Relaxed structures from a DFT study of Zn on Zr's site in ZrSiO4 (I41/amd)

They can include metastable forms and reference structures, such as a clean host or a free molecule. Learned potentials proposed many of the starting structures, and made any amorphous part.

A periodic cell (O64Si16ZnZr15, charge -2), relaxed in r2SCAN:
96
Lattice="6.6226 -6.6226 5.988 6.6226 6.6226 5.988 -6.6226 -6.6226 5.988" pbc="T T T"
O -1.225 -1.657 2.678
O 1.225 -1.657 2.678
Si 0 -1.656 3.742
Zr 3.315 1.658 3.742
O 3.331 -2.875 4.167
O 3.33 -0.438 4.169
O 0 -2.882 4.805
O 0 -0.431 4.805
Zr 0 -4.978 5.234
Si 3.353 -1.657 5.259
O -4.521 -4.975 5.658
O -2.087 -4.963 5.668
O 2.088 -4.964 5.668
O 4.522 -4.976 5.658
O 2.088 1.651 5.668
O 4.521 1.663 5.658
O 2.087 -1.657 6.288
O 4.539 -1.657 6.351
Si -3.311 -4.967 6.736
Si 3.312 -4.968 6.736
Zr 0.001 -1.658 6.739
Zn 6.624 -1.653 6.735
Si 3.312 1.655 6.736
Zr 6.622 4.966 6.732
O 0 -3.748 7.15
O 6.623 -3.74 7.12
O 6.623 0.428 7.121
O 0.001 -6.181 7.169
O 6.622 -6.192 7.184
O 6.623 2.88 7.184
O -3.315 -6.191 7.804
O 3.316 -6.192 7.803
O -3.303 -3.758 7.814
O 3.304 -3.758 7.813
O 3.304 0.444 7.813
O 3.315 2.879 7.804
Zr -3.3 -8.278 8.241
Zr 3.301 -8.279 8.238
Si 0 -4.957 8.236
Si 6.623 -4.925 8.212
Zr 3.365 -1.657 8.22
Si 6.623 1.614 8.212
O -1.221 -8.277 8.626
O 1.222 -8.278 8.627
O -1.221 -1.656 8.651
O 1.221 -1.656 8.651
O 5.328 -1.657 8.8
O 7.917 -1.656 8.798
O -1.232 -4.935 9.288
O 1.232 -4.935 9.288
O 5.405 -4.949 9.303
O 7.841 -4.949 9.303
O 5.406 1.636 9.304
O 7.84 1.636 9.304
Si 0 -8.279 9.723
Zr 3.307 -4.964 9.728
Si 0 -1.656 9.73
Si 6.623 -1.657 9.737
Zr 3.308 1.65 9.73
Zr 9.938 1.651 9.73
O 3.294 -9.497 10.155
O 3.294 -7.061 10.156
O 3.276 -2.889 10.173
O 9.968 -2.889 10.173
O 3.277 -0.424 10.173
O 9.968 -0.424 10.173
O -0.001 -9.575 10.658
O 0.001 -6.988 10.665
O 0 -2.878 10.808
O 6.623 -2.877 10.833
O 0.001 -0.435 10.809
O 6.623 -0.436 10.833
Zr 0 -11.537 11.24
Si 3.27 -8.279 11.247
Zr 0 -5.022 11.242
Zr 6.624 -4.957 11.22
Si 3.3 -1.656 11.223
Si 9.946 -1.657 11.223
O 2.102 -4.96 11.646
O 4.536 -4.971 11.655
O 2.085 -8.28 12.339
O 4.537 -8.279 12.276
O 2.092 -1.657 12.312
O 4.525 -1.657 12.291
O 8.721 -1.657 12.29
O 11.155 -1.657 12.311
Si 3.311 -4.968 12.724
Zr 6.624 -1.656 12.724
O 6.623 -6.188 13.136
O 6.623 -3.755 13.157
O 3.319 -6.178 13.801
O 3.308 -3.744 13.791
Zr 3.258 -8.28 14.208
Si 6.623 -4.98 14.224
O 5.39 -5.004 15.274
O 7.856 -5.004 15.274

A periodic cell (O64Si16ZnZr15), relaxed in r2SCAN:
96
Lattice="6.6226 -6.6226 5.988 6.6226 6.6226 5.988 -6.6226 -6.6226 5.988" pbc="T T T"
O -1.204 -1.691 2.665
O 1.234 -1.664 2.711
Si -0.009 -1.669 3.755
Zr 3.31 1.642 3.759
O 3.336 -2.859 4.165
O 3.291 -0.434 4.179
O -0.057 -2.873 4.849
O -0.064 -0.457 4.836
Zr -0.008 -4.984 5.233
Si 3.315 -1.653 5.261
O 4.518 -4.959 5.653
O -4.524 -4.947 5.67
O -2.092 -4.943 5.675
O 2.08 -4.907 5.656
O 4.536 1.633 5.66
O 2.093 1.655 5.675
O 2.053 -1.672 6.298
O 4.504 -1.617 6.342
Si -3.313 -4.942 6.749
Si 3.305 -4.938 6.724
Zr 0.015 -1.667 6.739
Si 3.322 1.647 6.74
Zr 6.662 4.971 6.758
Zn 6.4 -1.747 6.971
O 6.643 -3.756 7.132
O 6.585 0.434 7.089
O 0.049 -6.189 7.153
O 6.628 -6.201 7.193
O -0.058 -3.748 7.193
O 6.638 2.872 7.17
O -3.301 -6.171 7.818
O 3.3 -6.172 7.768
O -3.335 -3.731 7.84
O 3.315 -3.73 7.812
O 3.295 0.439 7.822
O 3.348 2.874 7.8
Zr 3.354 -8.271 8.177
Si 0.011 -4.987 8.246
Si 6.636 -4.94 8.227
Zr 3.349 -1.636 8.244
Si 6.61 1.605 8.21
Zr -3.29 -8.264 8.257
O 1.264 -8.402 8.563
O -1.17 -8.131 8.725
O -1.195 -1.655 8.652
O 1.235 -1.667 8.651
O 7.918 -1.672 8.696
O 5.364 -1.662 8.796
O 7.845 -4.975 9.324
O 1.237 -4.944 9.307
O 5.416 -4.933 9.309
O 5.397 1.631 9.306
O 7.828 1.638 9.299
O -1.179 -5.088 9.358
Si 0.095 -8.449 9.673
Zr 3.33 -4.913 9.711
Si 0.03 -1.663 9.735
Si 6.668 -1.663 9.734
Zr 3.295 1.655 9.734
Zr 9.932 1.675 9.73
O 3.374 -7.01 10.04
O 3.215 -9.471 10.133
O 3.302 -2.859 10.185
O 10.018 -2.883 10.193
O 3.298 -0.416 10.188
O 9.982 -0.427 10.19
O -0.079 -9.652 10.654
O 0.619 -7.197 10.753
O 0.012 -2.888 10.809
O 6.679 -2.879 10.827
O 0.026 -0.46 10.821
O 6.679 -0.443 10.817
Si 3.147 -8.186 11.096
Zr -0.007 -11.594 11.249
Zr 6.618 -4.967 11.233
Si 9.984 -1.653 11.247
Zr 0.027 -4.938 11.279
Si 3.331 -1.639 11.252
O 2.111 -4.948 11.65
O 1.555 -7.879 11.724
O 4.536 -4.983 11.662
O 2.119 -1.651 12.336
O 8.751 -1.658 12.282
O 4.558 -1.644 12.322
O 11.197 -1.649 12.313
O 4.123 -8.263 12.359
Si 3.318 -4.967 12.737
Zr 6.653 -1.661 12.703
O 6.616 -6.213 13.132
O 6.582 -3.763 13.173
O 3.249 -6.19 13.808
O 3.342 -3.74 13.806
Si 6.607 -5.006 14.225
Zr 3.329 -8.262 14.352
O 5.375 -5.071 15.272
O 7.843 -5.018 15.275

A periodic cell (O64Si16ZnZr15, charge -1, atomic moments summing to 0.9 μB), relaxed in r2SCAN:
96
Lattice="6.6226 -6.6226 5.988 6.6226 6.6226 5.988 -6.6226 -6.6226 5.988" pbc="T T T"
O -1.225 -1.657 2.677
O 1.225 -1.656 2.677
Si 0 -1.657 3.742
Zr 3.314 1.657 3.741
O 3.329 -2.875 4.169
O 3.329 -0.437 4.17
O 0 -2.881 4.806
O 0 -0.431 4.807
Zr 0 -4.977 5.235
Si 3.352 -1.657 5.257
O -4.523 -4.976 5.66
O -2.087 -4.965 5.667
O 2.088 -4.965 5.667
O 4.524 -4.976 5.661
O 2.088 1.652 5.667
O 4.524 1.663 5.66
O 2.09 -1.657 6.291
O 4.543 -1.655 6.349
Si -3.31 -4.969 6.735
Si 3.311 -4.969 6.736
Zr 0.001 -1.658 6.739
Zn 6.623 -1.656 6.735
Si 3.311 1.656 6.736
Zr 6.622 4.966 6.732
O 6.624 -3.736 7.122
O 6.624 0.422 7.123
O 0 -6.183 7.17
O 6.623 -6.189 7.181
O 0 -3.748 7.151
O 6.623 2.877 7.181
O -3.314 -6.192 7.804
O 3.314 -6.192 7.805
O -3.303 -3.756 7.811
O 3.304 -3.756 7.811
O 3.303 0.442 7.811
O 3.314 2.879 7.805
Zr -3.302 -8.279 8.238
Zr 3.302 -8.279 8.236
Si 0.001 -4.958 8.236
Si 6.623 -4.926 8.213
Zr 3.354 -1.656 8.223
Si 6.623 1.614 8.214
O -1.221 -8.278 8.629
O 1.222 -8.278 8.629
O -1.221 -1.656 8.652
O 1.222 -1.656 8.652
O 5.329 -1.658 8.797
O 7.917 -1.657 8.797
O 7.841 -4.95 9.301
O -1.231 -4.936 9.289
O 1.232 -4.935 9.29
O 5.404 -4.95 9.302
O 5.405 1.637 9.302
O 7.841 1.637 9.302
Si 0 -8.28 9.721
Zr 3.308 -4.965 9.729
Si 0 -1.656 9.73
Si 6.623 -1.656 9.738
Zr 3.31 1.651 9.729
Zr 9.937 1.652 9.731
O 3.294 -9.498 10.157
O 3.295 -7.061 10.158
O 3.279 -2.889 10.171
O 9.967 -2.889 10.171
O 3.278 -0.424 10.171
O 9.968 -0.424 10.171
O -0.001 -9.574 10.661
O 0 -6.987 10.664
O 0 -2.879 10.807
O 6.623 -2.878 10.829
O 0 -0.435 10.808
O 6.623 -0.435 10.83
Zr 0 -11.548 11.237
Si 3.271 -8.28 11.245
Zr 0.001 -5.011 11.239
Zr 6.624 -4.958 11.222
Si 3.301 -1.656 11.224
Si 9.945 -1.656 11.224
O 2.1 -4.96 11.649
O 4.536 -4.97 11.655
O 2.08 -8.278 12.336
O 4.533 -8.279 12.279
O 2.092 -1.657 12.31
O 4.527 -1.657 12.29
O 8.719 -1.657 12.289
O 11.154 -1.657 12.309
Si 3.313 -4.967 12.724
Zr 6.624 -1.655 12.724
O 6.623 -6.188 13.137
O 6.623 -3.752 13.158
O 3.32 -6.18 13.799
O 3.31 -3.744 13.793
Zr 3.269 -8.279 14.211
Si 6.623 -4.978 14.223
O 5.391 -5.002 15.276
O 7.855 -5.002 15.276

A periodic cell (O168Si42ZnZr41, charge -2), relaxed in r2SCAN:
252
Lattice="-13.2452 0 5.988 -6.6226 -13.2452 0 3.3113 3.3113 14.9701" pbc="T T T"
O -4.539 -8.278 0.359
Si -3.308 -4.964 0.749
O -6.623 -10.359 1.136
O -6.623 -12.807 1.2
O -9.933 -12.816 1.818
O -3.297 -6.172 1.831
O -3.312 -3.741 1.819
Si -6.624 -11.54 2.228
Si -6.622 -5.015 2.229
Zr -3.312 -1.655 2.247
O -5.401 -1.656 2.674
O -1.221 -1.653 2.674
O -7.912 -8.279 2.804
O -5.339 -8.278 2.803
O -12.03 -11.605 3.318
O -7.839 -11.567 3.321
O -7.838 -4.988 3.322
O -5.407 -4.988 3.323
Zr -9.929 -11.577 3.739
Si -6.625 -8.278 3.75
Zr -9.927 -4.98 3.742
Zr -3.318 -4.978 3.74
Si -6.623 -1.661 3.742
O -9.974 -9.512 4.189
O -9.974 -7.046 4.19
O -3.28 -7.044 4.189
O -9.935 -2.878 4.168
O -3.311 -2.876 4.169
O -3.31 -0.434 4.168
O -13.236 -9.498 4.81
O -13.236 -7.053 4.81
O -6.622 -2.879 4.815
O -6.625 -0.44 4.814
O 0 -0.431 4.816
O -6.626 -9.494 4.853
O -6.626 -7.061 4.852
Zr -13.246 -11.585 5.234
Zr -6.625 -11.571 5.233
Si -9.955 -8.279 5.24
Zr -13.245 -4.958 5.239
Zr -6.621 -4.984 5.234
Si -9.933 -1.657 5.237
Si -3.31 -1.655 5.238
O -17.763 -11.602 5.654
O -15.331 -11.589 5.666
O -11.158 -11.601 5.668
O -8.716 -11.593 5.668
O -11.156 -4.953 5.671
O -8.714 -4.962 5.669
O -4.529 -4.962 5.669
O -2.086 -4.956 5.671
O -15.337 -8.277 6.285
O -11.168 -8.278 6.327
O -8.734 -8.279 6.317
O -4.525 -8.278 6.317
O -11.15 -1.655 6.312
O -8.714 -1.658 6.31
O -4.53 -1.655 6.311
O -2.09 -1.656 6.311
Si -16.555 -11.59 6.735
Si -9.937 -11.592 6.736
Zr -13.276 -8.273 6.737
Zr -6.63 -8.276 6.731
Si -9.934 -4.963 6.738
Si -3.308 -4.964 6.739
Zr -6.623 -1.66 6.732
Zr -13.246 -1.622 6.732
O -13.247 -10.372 7.16
O -6.626 -10.371 7.172
O -13.245 -6.175 7.162
O -6.628 -6.184 7.17
O -13.244 -3.733 7.162
O -6.625 -3.745 7.161
O -6.625 0.433 7.162
O 0 0.434 7.163
O -16.544 -10.383 7.818
O -9.939 -10.374 7.81
O -9.937 -6.182 7.812
O -3.307 -6.185 7.809
O -9.931 -3.744 7.813
O -3.309 -3.744 7.81
O -9.934 0.431 7.806
O -3.312 0.433 7.808
Si -13.249 -11.59 8.232
Zr -16.633 -8.277 8.211
Zr -9.948 -8.278 8.228
Zr -3.316 -8.277 8.233
Si -13.245 -4.954 8.232
Si -6.623 -4.963 8.235
Zr -9.936 -1.651 8.234
Zr -3.31 -1.658 8.237
Si -0.002 1.653 8.236
O -14.482 -8.276 8.645
O -12.037 -8.277 8.665
O -7.853 -8.278 8.657
O -5.409 -8.28 8.657
O -12.022 -1.653 8.662
O -7.844 -1.656 8.657
O -5.405 -1.654 8.657
O -1.215 -1.655 8.657
O -18.654 -11.567 9.31
O -14.465 -11.596 9.308
O -12.027 -11.589 9.304
O -14.46 -4.953 9.309
O -12.023 -4.961 9.306
O -7.842 -4.962 9.308
O -5.401 -4.962 9.299
O -1.222 1.649 9.308
O 1.218 1.653 9.308
Zr -16.566 -11.575 9.727
Si -13.271 -8.277 9.722
Si -6.631 -8.28 9.727
Zr -9.927 -4.966 9.735
Zr -3.305 -4.968 9.738
Si -6.625 -1.655 9.73
Si 0.004 -1.654 9.731
Si -13.245 -1.648 9.73
Zr -3.313 1.652 9.733
O -3.312 -0.434 10.145
O -16.526 -9.51 10.177
O -9.939 -9.501 10.155
O -9.938 -7.06 10.157
O -3.312 -7.068 10.15
O -9.932 -2.873 10.158
O -3.309 -2.865 10.15
O -9.932 -0.433 10.155
O -13.258 -9.496 10.8
O -6.637 -9.502 10.796
O -13.257 -7.058 10.8
O -6.63 -7.06 10.798
O -13.242 -2.87 10.802
O -6.627 -2.875 10.8
O -6.63 -0.433 10.798
O 0.01 -0.432 10.798
Si -16.551 -8.277 11.227
Si -9.935 -8.282 11.227
Si -3.312 -8.287 11.228
Zr -13.245 -4.965 11.225
Zr -6.601 -4.968 11.235
Si -9.929 -1.652 11.228
Si -3.31 -1.648 11.231
Zr -6.627 1.654 11.227
Zr -0.001 1.656 11.232
O -4.523 -4.966 11.616
O -2.088 -4.966 11.614
O -17.778 -11.596 11.656
O -15.337 -11.599 11.656
O -11.149 -4.968 11.653
O -8.709 -4.969 11.653
O -4.533 1.645 11.654
O -2.096 1.643 11.654
O 2.092 1.669 11.655
O -15.336 -8.278 12.311
O -11.156 -8.284 12.296
O -8.715 -8.283 12.298
O -4.546 -8.312 12.277
O -11.15 -1.653 12.299
O -8.71 -1.655 12.301
O -4.543 -1.625 12.28
O -2.077 -1.623 12.279
Zr -13.25 -8.277 12.723
Zr -6.611 -8.272 12.725
Si -9.927 -4.972 12.727
Si -3.305 -4.967 12.717
Zr -13.243 -1.652 12.722
Zr -6.608 -1.664 12.728
Zr -0.01 -1.664 12.728
Si -3.314 1.632 12.733
Si -9.935 1.651 12.725
O -13.246 -10.37 13.149
O -6.634 -10.371 13.147
O -13.233 -6.184 13.146
O -6.6 -6.183 13.146
O -6.6 -3.753 13.146
O -13.231 -3.746 13.147
O -6.631 0.437 13.146
O 0.008 0.438 13.147
O -3.307 -6.253 13.662
O -3.307 -3.683 13.666
O -16.557 -10.374 13.795
O -9.937 -10.381 13.793
O -9.933 -6.195 13.793
O -9.932 -3.748 13.794
O -9.935 0.433 13.799
O -3.313 0.42 13.809
Zr -9.932 -8.29 14.222
Zr -3.312 -8.201 14.242
Si -13.229 -4.966 14.222
Si -6.574 -4.968 14.241
Zr -9.929 -1.66 14.223
Zr -3.309 -1.733 14.244
Si -6.625 1.654 14.22
Si -0.001 1.656 14.22
O -14.463 -8.279 14.647
O -12.025 -8.281 14.642
O -7.848 -8.281 14.647
O -5.417 -8.291 14.637
O -12.023 -1.654 14.644
O -7.847 -1.656 14.649
O -5.416 -1.643 14.638
O -1.205 -1.643 14.638
O -14.455 -4.965 15.282
O -12.011 -4.968 15.294
O -7.842 -4.968 15.268
O -5.393 -4.967 15.332
O -7.846 1.655 15.292
O -5.408 1.652 15.293
O -1.22 1.654 15.293
O 1.217 1.658 15.293
Si -13.242 -8.28 15.718
Si -6.625 -8.281 15.718
Zr -9.904 -4.973 15.727
Zn -3.308 -4.964 15.723
Si -6.623 -1.654 15.72
Zr -3.312 1.622 15.715
Zr -9.936 1.659 15.722
O -16.557 -9.501 16.131
O -9.937 -9.512 16.141
O -9.935 -7.071 16.142
O -9.932 -2.871 16.144
O -3.311 -2.885 16.108
O -9.935 -0.434 16.146
O -3.311 -0.438 16.17
O -13.236 -9.502 16.785
O -13.237 -7.06 16.786
O -6.638 -7.073 16.799
O -13.237 -2.875 16.787
O -6.635 -2.862 16.801
O -6.623 -0.429 16.789
Si -9.937 -8.291 17.213
Zr -13.247 -4.968 17.22
Zr -6.55 -4.968 17.196
Si -9.935 -1.654 17.219
Zr -6.622 1.655 17.218
O -11.146 -4.967 17.642
O -8.703 -4.967 17.628
O -8.716 1.666 17.643
O -4.533 1.652 17.642
O -15.324 -8.312 18.265
O -11.157 -8.283 18.286
O -11.156 -1.654 18.288
O -8.716 -1.644 18.292
Zr -13.258 -8.271 18.714
Si -9.917 -4.964 18.706
Si -9.934 1.679 18.721
O -13.263 -6.183 19.133
O -13.263 -3.751 19.133
O -6.615 2.873 19.135
O -9.936 0.448 19.783
O -9.933 2.891 19.797
Si -13.29 -4.967 20.226
O -12.019 -1.654 20.637

A periodic cell (O168Si42ZnZr41), relaxed in r2SCAN:
252
Lattice="-13.2452 0 5.988 -6.6226 -13.2452 0 3.3113 3.3113 14.9701" pbc="T T T"
Si -3.306 -4.974 0.754
O -6.616 -10.377 1.139
O -6.629 -12.823 1.199
O -9.947 -12.808 1.824
O -3.352 -6.187 1.843
O -3.304 -3.747 1.819
Si -6.628 -11.562 2.233
Si -6.632 -5.016 2.215
Zr -3.312 -1.649 2.242
O -5.348 -8.271 2.706
O -5.404 -1.652 2.671
O -1.222 -1.657 2.665
O -7.902 -8.276 2.808
O -12.041 -11.577 3.326
O -7.846 -11.568 3.321
O -7.842 -4.993 3.309
O -5.414 -4.995 3.304
Zr -9.939 -11.58 3.743
Si -6.598 -8.274 3.749
Zr -9.932 -4.972 3.739
Zr -3.325 -4.949 3.74
Si -6.624 -1.661 3.744
O -9.981 -9.504 4.186
O -3.27 -7.051 4.217
O -9.979 -7.048 4.185
O -9.934 -2.875 4.167
O -3.318 -2.868 4.162
O -3.316 -0.43 4.163
O -13.315 -9.483 4.837
O -6.582 -9.491 4.836
O -13.321 -7.073 4.827
O -6.585 -7.059 4.839
O -6.621 -2.88 4.815
O -6.631 -0.439 4.815
O 0 -0.432 4.806
Zr -13.26 -11.599 5.237
Zr -6.631 -11.577 5.232
Si -9.961 -8.276 5.241
Zr -13.249 -4.959 5.233
Zr -6.624 -4.974 5.233
Si -9.932 -1.654 5.238
Si -3.314 -1.648 5.235
O -17.775 -11.582 5.654
O -15.347 -11.551 5.672
O -11.171 -11.588 5.674
O -8.726 -11.588 5.664
O -11.161 -4.966 5.67
O -8.714 -4.966 5.662
O -4.527 -4.96 5.653
O -2.084 -4.954 5.659
O -11.192 -8.276 6.315
O -8.738 -8.276 6.312
O -4.52 -8.276 6.339
O -11.15 -1.656 6.312
O -8.713 -1.653 6.313
O -2.092 -1.653 6.302
O -4.532 -1.65 6.309
O -15.764 -8.26 6.366
Si -16.572 -11.56 6.742
Si -9.944 -11.588 6.738
Zr -13.255 -8.277 6.723
Zr -6.625 -8.273 6.737
Si -9.934 -4.965 6.734
Si -3.307 -4.964 6.725
Zr -6.62 -1.658 6.739
Zr -13.246 -1.648 6.734
O -0.001 0.447 7.15
O -13.275 -10.358 7.163
O -6.636 -10.362 7.164
O -13.267 -6.198 7.157
O -6.614 -6.181 7.171
O -13.249 -3.752 7.151
O -6.612 -3.745 7.169
O -6.629 0.443 7.159
O -9.943 -10.368 7.81
O -16.619 -10.343 7.827
O -9.936 -6.185 7.807
O -3.309 -6.181 7.804
O -9.927 -3.745 7.807
O -3.313 -3.744 7.796
O -3.318 0.439 7.815
O -9.936 0.455 7.806
Si -13.259 -11.585 8.233
Si -6.629 -11.585 8.23
Zr -9.933 -8.278 8.233
Si -13.252 -4.969 8.225
Si -6.612 -4.963 8.244
Zr -9.932 -1.649 8.227
Zr -3.308 -1.65 8.228
Zr -3.313 -8.284 8.251
Zr -16.563 -8.265 8.371
O -14.459 -8.279 8.627
O -12.033 -8.282 8.641
O -1.217 -1.62 8.631
O -7.848 -8.262 8.659
O -5.41 -8.28 8.659
O -12.022 -1.656 8.652
O -5.398 -1.662 8.657
O -7.837 -1.646 8.662
O -18.658 -11.582 9.312
O -14.477 -11.59 9.306
O -12.035 -11.581 9.302
O -14.472 -4.97 9.296
O -12.027 -4.971 9.293
O -7.833 -4.963 9.312
O -5.393 -4.963 9.327
O -1.227 1.652 9.303
O 1.215 1.663 9.301
Zr -16.574 -11.598 9.734
Si -13.244 -8.282 9.72
Si -6.627 -8.267 9.732
Zr -9.926 -4.965 9.725
Zr -3.296 -4.964 9.698
Si -6.614 -1.656 9.732
Si -13.244 -1.65 9.719
Si 0.004 -1.628 9.699
Zr -3.318 1.649 9.734
O -9.936 -7.062 10.149
O -9.925 -2.874 10.147
O -3.262 -2.877 10.137
O -9.931 -0.437 10.146
O -16.513 -9.498 10.205
O -9.936 -9.501 10.152
O -3.354 -7.065 10.169
O -3.345 -0.445 10.174
O -13.256 -9.499 10.793
O -6.649 -9.494 10.794
O -13.253 -7.062 10.786
O -6.607 -7.049 10.807
O -13.243 -2.872 10.787
O -6.619 -2.874 10.807
O -6.59 -0.441 10.811
O 0.009 -0.419 10.786
Si -9.93 -8.28 11.224
Si -3.323 -8.307 11.228
Zr -13.24 -4.963 11.205
Zr -6.612 -4.959 11.249
Si -9.925 -1.656 11.22
Si -3.295 -1.678 11.233
Zr -6.627 1.653 11.227
Zr -0.001 1.674 11.223
Si -16.538 -8.275 11.275
O -2.053 -5.087 11.537
O -17.776 -11.595 11.649
O -11.144 -4.966 11.636
O -8.704 -4.969 11.647
O 2.091 1.659 11.647
O -15.335 -11.608 11.654
O -4.484 -4.823 11.708
O -2.095 1.647 11.653
O -4.533 1.653 11.657
O -4.555 -8.37 12.276
O -15.321 -8.275 12.336
O -11.152 -8.284 12.292
O -8.713 -8.277 12.297
O -4.484 -1.775 12.347
O -11.146 -1.654 12.287
O -8.705 -1.652 12.293
O -2.07 -1.633 12.294
Zr -13.235 -8.28 12.724
Zr -6.616 -8.275 12.728
Si -3.218 -5.137 12.655
Si -9.927 -4.968 12.715
Zr -6.615 -1.663 12.731
Zr -13.241 -1.64 12.702
Zr 0.014 -1.615 12.691
Si -9.935 1.65 12.722
Si -3.312 1.652 12.728
O -13.247 -10.374 13.145
O -6.64 -10.366 13.146
O -13.224 -6.184 13.116
O -6.599 -6.179 13.148
O -13.224 -3.735 13.117
O -6.61 0.431 13.149
O 0.008 0.45 13.145
O -6.637 -3.747 13.155
O -3.383 -6.342 13.638
O -2.694 -3.887 13.738
O -16.555 -10.374 13.791
O -9.932 -10.375 13.8
O -9.931 -6.19 13.785
O -9.926 -3.746 13.784
O -9.935 0.432 13.796
O -3.314 0.431 13.807
Zr -9.93 -8.278 14.217
Zr -3.325 -8.282 14.245
Si -13.222 -4.959 14.175
Si -6.601 -4.966 14.239
Zr -9.93 -1.659 14.213
Si -6.619 1.653 14.22
Si -0.003 1.666 14.222
Zr -3.286 -1.625 14.267
O -12.022 -8.289 14.633
O -5.423 -8.299 14.644
O -7.838 -1.655 14.642
O -5.401 -1.655 14.64
O -12.021 -1.631 14.619
O -1.199 -1.642 14.634
O -14.459 -8.271 14.654
O -7.853 -8.269 14.651
O -1.765 -4.562 14.702
O -14.448 -4.96 15.233
O -12.008 -4.965 15.254
O -7.85 -4.98 15.286
O -5.412 -4.931 15.318
O -7.84 1.653 15.29
O -5.4 1.656 15.293
O -1.223 1.655 15.294
O 1.215 1.662 15.294
Si -13.233 -8.287 15.715
Si -6.633 -8.275 15.723
Zr -9.911 -4.972 15.709
Si -6.619 -1.657 15.718
Zr -9.934 1.648 15.711
Zr -3.314 1.663 15.729
Zn -3.534 -5.059 15.954
O -16.55 -9.508 16.121
O -9.939 -9.497 16.149
O -9.941 -7.061 16.137
O -9.936 -2.879 16.136
O -3.346 -2.866 16.057
O -9.924 -0.44 16.137
O -3.301 -0.433 16.151
O -13.246 -2.86 16.732
O -13.232 -9.505 16.787
O -13.215 -7.063 16.778
O -6.632 -7.06 16.799
O -6.643 -2.866 16.799
O -6.618 -0.432 16.786
Zr -13.215 -4.961 17.123
Si -9.945 -8.273 17.218
Zr -6.603 -4.96 17.217
Si -9.927 -1.659 17.207
Zr -6.624 1.654 17.215
O -11.157 -4.99 17.612
O -8.715 1.653 17.638
O -4.531 1.652 17.641
O -8.723 -4.966 17.656
O -15.33 -8.33 18.26
O -11.165 -8.272 18.293
O -8.719 -1.667 18.292
O -11.151 -1.645 18.275
Zr -13.263 -8.277 18.71
Si -9.959 -4.971 18.705
Si -9.936 1.654 18.711
O -13.193 -3.705 19.005
O -13.352 -6.161 19.1
O -6.617 2.878 19.138
O -9.94 0.428 19.778
O -9.93 2.859 19.797
Si -13.42 -4.878 20.065
O -12.022 -1.673 20.636

A periodic cell (O64Si16ZnZr15), relaxed in HSE06:
96
Lattice="6.6226 -6.6226 5.988 6.6226 6.6226 5.988 -6.6226 -6.6226 5.988" pbc="T T T"
O -1.203 -1.687 2.666
O 1.231 -1.66 2.71
Si -0.01 -1.667 3.758
Zr 3.312 1.641 3.76
O 3.335 -2.856 4.162
O 3.301 -0.438 4.176
O -0.062 -0.461 4.845
O -0.054 -2.867 4.857
Zr -0.004 -4.981 5.236
Si 3.318 -1.653 5.26
O 4.517 -4.958 5.647
O -4.517 -4.947 5.668
O -2.093 -4.94 5.673
O 2.085 -4.91 5.653
O 2.1 1.649 5.671
O 4.532 1.638 5.655
O 2.059 -1.668 6.3
O 4.493 -1.622 6.352
Si 3.308 -4.939 6.723
Zr 0.037 -1.669 6.738
Si 3.324 1.646 6.741
Si -3.31 -4.941 6.752
Zr 6.661 4.978 6.761
Zn 6.39 -1.76 6.982
O 6.639 -3.775 7.129
O 6.585 0.467 7.083
O 0.044 -6.184 7.153
O 6.629 -6.206 7.194
O -0.046 -3.75 7.189
O 6.639 2.885 7.168
O -3.297 -6.168 7.824
O 3.306 -6.168 7.77
O 3.318 -3.733 7.816
O 3.302 0.44 7.827
O 3.348 2.869 7.804
O -3.332 -3.74 7.852
Zr 3.353 -8.271 8.173
Si 0.014 -4.985 8.249
Si 6.636 -4.949 8.231
Zr 3.353 -1.637 8.249
Si 6.61 1.621 8.213
Zr -3.291 -8.263 8.26
O 1.256 -8.411 8.55
O -1.185 -1.656 8.64
O 1.235 -1.665 8.648
O -1.169 -8.152 8.71
O 7.92 -1.669 8.702
O 5.371 -1.66 8.796
O 7.842 -4.981 9.33
O 1.238 -4.943 9.312
O 5.42 -4.941 9.317
O 5.402 1.64 9.312
O 7.823 1.649 9.305
O -1.174 -5.073 9.361
Si 0.091 -8.463 9.661
Zr 3.33 -4.916 9.708
Si 0.031 -1.661 9.733
Si 6.673 -1.662 9.74
Zr 3.297 1.658 9.734
Zr 9.933 1.676 9.733
O 3.358 -7.015 10.033
O 3.208 -9.463 10.121
O 3.306 -2.856 10.182
O 10.018 -2.877 10.191
O 3.303 -0.42 10.184
O 9.988 -0.431 10.186
O -0.077 -9.668 10.641
O 0.613 -7.222 10.752
O 0.017 -2.881 10.812
O 6.678 -2.874 10.835
O 0.027 -0.462 10.822
O 6.677 -0.444 10.825
Si 3.117 -8.185 11.089
Zr 6.62 -4.969 11.232
Si 9.986 -1.651 11.248
Zr -0.007 -11.598 11.251
Zr 0.027 -4.926 11.282
Si 3.332 -1.639 11.252
O 2.115 -4.946 11.649
O 1.516 -7.875 11.678
O 4.532 -4.987 11.66
O 8.758 -1.654 12.286
O 2.124 -1.649 12.341
O 4.553 -1.645 12.327
O 11.195 -1.65 12.317
O 4.062 -8.262 12.367
Si 3.319 -4.969 12.74
Zr 6.652 -1.66 12.701
O 6.62 -6.212 13.13
O 6.586 -3.773 13.162
O 3.252 -6.179 13.824
O 3.341 -3.743 13.811
Si 6.611 -5.007 14.225
Zr 3.329 -8.264 14.36
O 5.38 -5.068 15.271
O 7.845 -5.021 15.277
